Monoclinic Mn2CoNiP2 from first principles

The starting structure is that of MnCoP (Pnma), with 1/2 of the Co replaced by Ni in one ordered arrangement.

How was it computed?
We optimised the atoms and lattice with plane-wave PBEsol, keeping the symmetry. We then ran r2SCAN on the result. For comparison we relaxed it with the machine-learned potential PET-OMat-S.

Computing times, on virtual CPUs of a shared Intel Xeon (Granite Rapids) server
Method | k-points | One run
PBEsol | 5×9×5 | 72 s on 8 CPUs
r2SCAN | 5×9×5 | 96 s on 6 CPUs
PET-OMat-S | n/a | under 1 s on 1 CPU
One run is the wall time to compute the 12-atom cell from scratch, at fixed geometry with those k-points, plus any analysis of its bands, orbitals and charges, which differs between methods.

The density of states is a broadened average over interpolated bands, and can be 20% or more from the value at the Fermi level itself. The formation energy's elemental references include antiferromagnetic fcc Mn and orthorhombic P. Bulk Mn2CoNiP2 was computed with parallel spins. At its relaxed geometry under PBEsol, the lower of two antiparallel starts ends about 75 meV per magnetic atom higher, and no other order was tried.

What does the calculation predict?
Formation energy (eV/atom): PBEsol gives −0.678, PET-OMat-S gives −0.619
Spin moment per atom (μB): PBEsol gives 0.84, r2SCAN gives 0.95
Volume per atom (Å³): PBEsol gives 10.87, PET-OMat-S gives 11.34
Bulk modulus (GPa): PET-OMat-S gives 175
Density of states within 0.4 eV of E_F (states/eV per atom): PBEsol gives 0.58, r2SCAN gives 0.46

It has no band gap in PBEsol, and the states at the Fermi level are mainly Mn d.

What is known of its stability?
At 0 K, PET-OMat-S finds no imaginary vibration in a supercell of 24 atoms.

Where are the atoms?
Monoclinic, P21/m (No. 11), with a = 5.779 Å, b = 3.410 Å, c = 6.618 Å, β = 90.4°
P 2e (0.741, 1/4, 0.367), 2e (0.236, 1/4, 0.123)
Mn 2e (0.029, 3/4, 0.335), 2e (0.532, 3/4, 0.163)
Co 2e (0.859, 1/4, 0.062)
Ni 2e (0.358, 1/4, 0.434)